Monoclinic TaVS5 from first principles

This crystal was modelled from TaVO5 (Pm; itself made from Ta2O5 by substitution) by replacing O by S.

How was it computed?
The geometry is from PBE (VASP, 520 eV cutoff) under symmetry constraints.

Computing times, on virtual CPUs of a shared server
Method | k-points | One run
PBE (VASP) | 9×9×5 | 3.7 min on 6 CPUs
One run is the wall time to compute the 7-atom cell from scratch, at fixed geometry with those k-points, plus any analysis of its bands, orbitals and charges, which differs between methods.

A machine-learned potential finds that this structure, once disturbed, distorts and gains at least 77 meV per atom. The density of states is a broadened average over interpolated bands, and can be 20% or more from the value at the Fermi level itself. The formation energy's elemental references include the S8 molecule. The spins were started parallel, and another order may lie lower.

What does the calculation predict?
Property | PBE
Formation energy (eV/atom) | −0.488
Spin moment per atom (μB) | 0.03
Volume per atom (Å³) | 22.22
Density of states at E_F (states/eV per atom) | 0.61

It has no band gap in PBE, and the states at the Fermi level are mainly S p and V d.

Where are the atoms?
Monoclinic, Pm (No. 6), with a = 4.633 Å, b = 4.434 Å, c = 7.611 Å, β = 95.9°
S 1b (0.729, 1/2, 0.771), 1b (0.169, 1/2, 0.294), 1a (0.232, 0, 0.880), 1a (0.754, 0, 0.094), 1a (0.606, 0, 0.481)
V 1a (0.716, 0, 0.774)
Ta 1a (0.293, 0, 0.207)